CuRhF6 (P-3)

CuRhF6 was modelled from CuRhF6 (R-3) by rearranging the Cu and Rh atoms into a pattern of space group P-3.

Structure relaxed by r2SCAN in the program VASP. Relaxed separately: the machine-learned potential SevenNet-l3i5.

Computing times, on virtual CPUs of a shared AMD EPYC server
Method | k-points | One run
r2SCAN (VASP) | 8×8×3 | not given
r2SCAN (GPAW) | 8×8×3 | 92 min on 8 CPUs
HSE06 (VASP) | 3×3×1 | not given
SevenNet-l3i5 | n/a | 1.4 s on 1 CPU
One run is the wall time to compute the 24-atom cell from scratch, at fixed geometry with those k-points, plus any analysis of its bands, orbitals and charges, which differs between methods.

r2SCAN often misses the gap of magnetic compounds like this one. The spins were started parallel, and another order may lie lower. A review of the runs doubts the band gap, spin moment per atom, formation energy and volume per atom from r2SCAN (VASP), as the run may have ended in a false, metastable or unconverged electronic or spin state. A review of the runs doubts the band gap from HSE06 (VASP), as the result may owe much to the strain of another method's geometry.

data_CuRhF6
_symmetry_space_group_name_H-M 'P-3'
_symmetry_Int_Tables_number 147
_cell_length_a 4.873
_cell_length_b 4.873
_cell_length_c 13.429
_cell_angle_alpha 90
_cell_angle_beta 90
_cell_angle_gamma 120
loop_
_atom_site_label
_atom_site_fract_x
_atom_site_fract_y
_atom_site_fract_z
F1 0.3335 0.004 0.4156
F2 0.0024 0.6529 0.2482
F3 0.0331 0.3312 0.0827
Cu1 0.3333 0.6667 0.1607
Rh1 0 0 0.5
Rh2 0.6667 0.3333 0.329
Cu2 0 0 0

Cu has 6 F at 1.88 to 1.97 Å; Rh has 6 F at 1.93 to 1.99 Å.

Formation energy (eV/atom): r2SCAN gives −1.716, SevenNet-l3i5 gives −1.495
Spin moment per atom (μB): r2SCAN gives 0.17
Volume per atom (Å³): r2SCAN gives 11.51, SevenNet-l3i5 gives 12.54
Bulk modulus (GPa): SevenNet-l3i5 gives 27

It has no band gap in r2SCAN. In GPAW, r2SCAN converged to another spin state. PBEsol+DMFT in the program w2dynamics has no result, as its self-consistent loop didn't settle.

At 0 K, SevenNet-l3i5 finds no imaginary vibration at the zone centre. In r2SCAN another ordering, of space group R-3, lies 69 meV/atom lower.